Crystal record: Sc2As2Te3 (R-3m)

This crystal was built from Sc2Bi2Se3 (R-3m; itself made from Bi4Te3 by substitution) by replacing Se by Te, then replacing Bi by As.

VASP relaxed the cell in PBE+D3(BJ), with PBE PAW potentials (Sc_sv, As, Te), a 450 eV cutoff, Gaussian smearing of 0.1 eV.

Computing times, on virtual CPUs of a shared server
Method | k-points | One run
PBE+D3(BJ) (VASP) | 11×11×11 | 3.2 min on 6 CPUs
One run is the wall time to compute the 7-atom cell from scratch, at fixed geometry with those k-points, plus any analysis of its bands, orbitals and charges, which differs between methods.

A machine-learned potential finds that this structure, once disturbed, distorts and gains at least 309 meV per atom. The density of states is a broadened average over interpolated bands, and can be 20% or more from the value at the Fermi level itself.

The crystal is trigonal, R-3m (No. 166, hexagonal axes), with a = 3.755 Å, c = 43.437 Å. Its sites are Sc 6c (0, 0, 0.1370); Te 3a (0, 0, 0), 6c (0, 0, 0.4271); As 6c (0, 0, 0.2905).

Property | PBE+D3(BJ)
Formation energy (eV/atom) | −0.108
Volume per atom (Å³) | 25.26
Density of states at E_F (states/eV per atom) | 1.07

It has no band gap in PBE+D3(BJ), and the states at the Fermi level are mainly Sc d and As p.